Crystal record: Be2Pb2As3P (R3m)

Be2Pb2As3P was built from BeSnAs2 (R3m; itself made from AlAs by substitution) by replacing Sn by Pb, then replacing 25% of the As by P in an ordered pattern. Its cell repeats the parent's along one axis only, so it is a superlattice, whose gap and energy can be far from those of a well-mixed alloy.

Method
We optimised the atoms and lattice with plane-wave PBEsol, keeping the symmetry. For comparison we relaxed it with the machine-learned potential PET-OMAD-S and r2SCAN.

Computing times, on virtual CPUs of a shared Intel Xeon (Granite Rapids) server
Method | k-points | One run
PBEsol | 7×7×7 | 87 s on 1 CPU
r2SCAN | 7×7×7 | 48 s on 1 CPU
PET-OMAD-S | n/a | under 1 s on 1 CPU
One run is the wall time to compute the 8-atom cell from scratch, at fixed geometry with those k-points, plus any analysis of its bands, orbitals and charges, which differs between methods.

The density of states is a broadened average over interpolated bands, and can be 20% or more from the value at the Fermi level itself. The formation energy's elemental references include orthorhombic P.

Structure
The crystal is trigonal, R3m (No. 160, hexagonal axes), with a = 3.957 Å, c = 39.854 Å. Its sites are Be 3a (0, 0, 0.9949), 3a (0, 0, 0.4966); P 3a (0, 0, 0.3207); As 3a (0, 0, 0.8216), 3a (0, 0, 0.0525), 3a (0, 0, 0.5540); Pb 3a (0, 0, 0.2557), 3a (0, 0, 0.7540).

Properties
Formation energy (eV/atom): PBEsol gives 0.099, PET-OMAD-S gives 0.100, r2SCAN gives −0.005
Volume per atom (Å³): PBEsol gives 22.52, PET-OMAD-S gives 22.38, r2SCAN gives 23.03
Bulk modulus (GPa): PET-OMAD-S gives 59
Density of states within 0.4 eV of E_F (states/eV per atom): PBEsol gives 0.15, r2SCAN gives 0.10

It has no band gap in PBEsol.

Stability
At 0 K, PET-OMAD-S finds no imaginary vibration in a supercell of 32 atoms. In PBEsol it is unstable against its elements.